Relaxed structures: Cu2ZnSiTe4

In Cu2ZnSiTe4, every Zn atom was replaced by Ca or Co. Each began in the structure of Cu2ZnSiTe4, and the atoms and the lattice relaxed within its symmetry.

Cu2ZnSiTe4 (I-42m), relaxed in r2SCAN (VASP):
{"group": "I-42m", "cell": {"a": 5.978, "c": 11.902}, "sites": [["Cu", "4d", 0, 0.5, 0.25], ["Si", "2b", 0, 0, 0.5], ["Te", "8i", 0.2418, 0.2418, 0.6296], ["Zn", "2a", 0, 0, 0]]}

Cu2ZnSiTe4 (I-42m), relaxed in SCAN+rVV10 (VASP):
{"group": "I-42m", "cell": {"a": 5.928, "c": 11.795}, "sites": [["Cu", "4d", 0, 0.5, 0.25], ["Si", "2b", 0, 0, 0.5], ["Te", "8i", 0.2427, 0.2427, 0.6308], ["Zn", "2a", 0, 0, 0]]}

Cu2ZnSiTe4 (I-42m), relaxed in B3LYP (VASP):
{"group": "I-42m", "cell": {"a": 6.104, "c": 12.214}, "sites": [["Cu", "4d", 0, 0.5, 0.25], ["Si", "2b", 0, 0, 0.5], ["Te", "8i", 0.239, 0.239, 0.6272], ["Zn", "2a", 0, 0, 0]]}

Cu2CaSiTe4 (I-42m), unstable to distortion according to a learned potential, relaxed in r2SCAN (VASP):
{"group": "I-42m", "cell": {"a": 6.542, "c": 11.051}, "sites": [["Ca", "2a", 0, 0, 0], ["Cu", "4d", 0, 0.5, 0.25], ["Si", "2b", 0, 0, 0.5], ["Te", "8i", 0.2151, 0.2151, 0.6414]]}

Cu2CaSiTe4 (I-42m), unstable to distortion according to a learned potential, relaxed in SCAN+rVV10 (VASP):
{"group": "I-42m", "cell": {"a": 6.505, "c": 10.919}, "sites": [["Ca", "2a", 0, 0, 0], ["Cu", "4d", 0, 0.5, 0.25], ["Si", "2b", 0, 0, 0.5], ["Te", "8i", 0.2151, 0.2151, 0.6432]]}

Cu2CaSiTe4 (I-42m), unstable to distortion according to a learned potential, relaxed in B3LYP (VASP):
{"group": "I-42m", "cell": {"a": 6.604, "c": 11.561}, "sites": [["Ca", "2a", 0, 0, 0], ["Cu", "4d", 0, 0.5, 0.25], ["Si", "2b", 0, 0, 0.5], ["Te", "8i", 0.2152, 0.2152, 0.6367]]}

Cu2CaSiTe4 (I-42m), unstable to distortion according to a learned potential, relaxed in LDA (SIESTA):
{"group": "I-42m", "cell": {"a": 6.427, "c": 10.85}, "sites": [["Ca", "2a", 0, 0, 0], ["Cu", "4d", 0, 0.5, 0.25], ["Si", "2b", 0, 0, 0.5], ["Te", "8i", 0.2182, 0.2182, 0.6434]]}

Cu2CoSiTe4 (I-42m), spin-polarized, not the ground state, relaxed in r2SCAN (VASP):
{"group": "I-42m", "cell": {"a": 5.937, "c": 11.801}, "sites": [["Co", "2a", 0, 0, 0], ["Cu", "4d", 0, 0.5, 0.25], ["Si", "2b", 0, 0, 0.5], ["Te", "8i", 0.2478, 0.2478, 0.6274]]}

Cu2CoSiTe4 (I-42m), spin-polarized, not the ground state, relaxed in PBEsol (VASP):
{"group": "I-42m", "cell": {"a": 5.822, "c": 11.672}, "sites": [["Co", "2a", 0, 0, 0], ["Cu", "4d", 0, 0.5, 0.25], ["Si", "2b", 0, 0, 0.5], ["Te", "8i", 0.2408, 0.2408, 0.1254]]}
